Relaxed structures: Al2BN3

In Al2BN3, every N atom was replaced by P or As. Each began in the structure of Al2BN3, and the atoms and the lattice relaxed within its symmetry.

Al2BP3 (P3m1), relaxed in r2SCAN (VASP):
{"group": "P3m1", "cell": {"a": 3.637, "c": 18.391}, "sites": [["Al", "1b", "1/3", "2/3", 0.6682], ["Al", "1c", "2/3", "1/3", 0.1684], ["Al", "1c", "2/3", "1/3", 0.4906], ["Al", "1c", "2/3", "1/3", 0.846], ["B", "1b", "1/3", "2/3", 0.0097], ["B", "1b", "1/3", "2/3", 0.332], ["P", "1b", "1/3", "2/3", 0.1178], ["P", "1b", "1/3", "2/3", 0.4402], ["P", "1b", "1/3", "2/3", 0.7959], ["P", "1c", "2/3", "1/3", 0.2977], ["P", "1c", "2/3", "1/3", 0.6182], ["P", "1c", "2/3", "1/3", 0.9753]]}

Al2BP3 (P3m1), relaxed in PBEsol (VASP):
{"group": "P3m1", "cell": {"a": 3.62, "c": 18.419}, "sites": [["Al", "1b", "1/3", "2/3", 0.6686], ["Al", "1c", "2/3", "1/3", 0.1689], ["Al", "1c", "2/3", "1/3", 0.4904], ["Al", "1c", "2/3", "1/3", 0.8471], ["B", "1b", "1/3", "2/3", 0.0095], ["B", "1b", "1/3", "2/3", 0.3312], ["P", "1b", "1/3", "2/3", 0.1172], ["P", "1b", "1/3", "2/3", 0.4389], ["P", "1b", "1/3", "2/3", 0.796], ["P", "1c", "2/3", "1/3", 0.2981], ["P", "1c", "2/3", "1/3", 0.6176], ["P", "1c", "2/3", "1/3", 0.9764]]}

Al2BAs3 (P3m1), relaxed in r2SCAN (VASP):
{"group": "P3m1", "cell": {"a": 3.796, "c": 19.11}, "sites": [["Al", "1b", "1/3", "2/3", 0.6679], ["Al", "1c", "2/3", "1/3", 0.1681], ["Al", "1c", "2/3", "1/3", 0.4914], ["Al", "1c", "2/3", "1/3", 0.8446], ["As", "1b", "1/3", "2/3", 0.1187], ["As", "1b", "1/3", "2/3", 0.4421], ["As", "1b", "1/3", "2/3", 0.7955], ["As", "1c", "2/3", "1/3", 0.2974], ["As", "1c", "2/3", "1/3", 0.6188], ["As", "1c", "2/3", "1/3", 0.9741], ["B", "1b", "1/3", "2/3", 0.0091], ["B", "1b", "1/3", "2/3", 0.3324]]}

Al2BAs3 (P3m1), relaxed in PBEsol (VASP):
{"group": "P3m1", "cell": {"a": 3.783, "c": 19.149}, "sites": [["Al", "1b", "1/3", "2/3", 0.6683], ["Al", "1c", "2/3", "1/3", 0.1685], ["Al", "1c", "2/3", "1/3", 0.4911], ["Al", "1c", "2/3", "1/3", 0.8457], ["As", "1b", "1/3", "2/3", 0.1181], ["As", "1b", "1/3", "2/3", 0.4409], ["As", "1b", "1/3", "2/3", 0.7956], ["As", "1c", "2/3", "1/3", 0.2978], ["As", "1c", "2/3", "1/3", 0.6183], ["As", "1c", "2/3", "1/3", 0.975], ["B", "1b", "1/3", "2/3", 0.009], ["B", "1b", "1/3", "2/3", 0.3317]]}
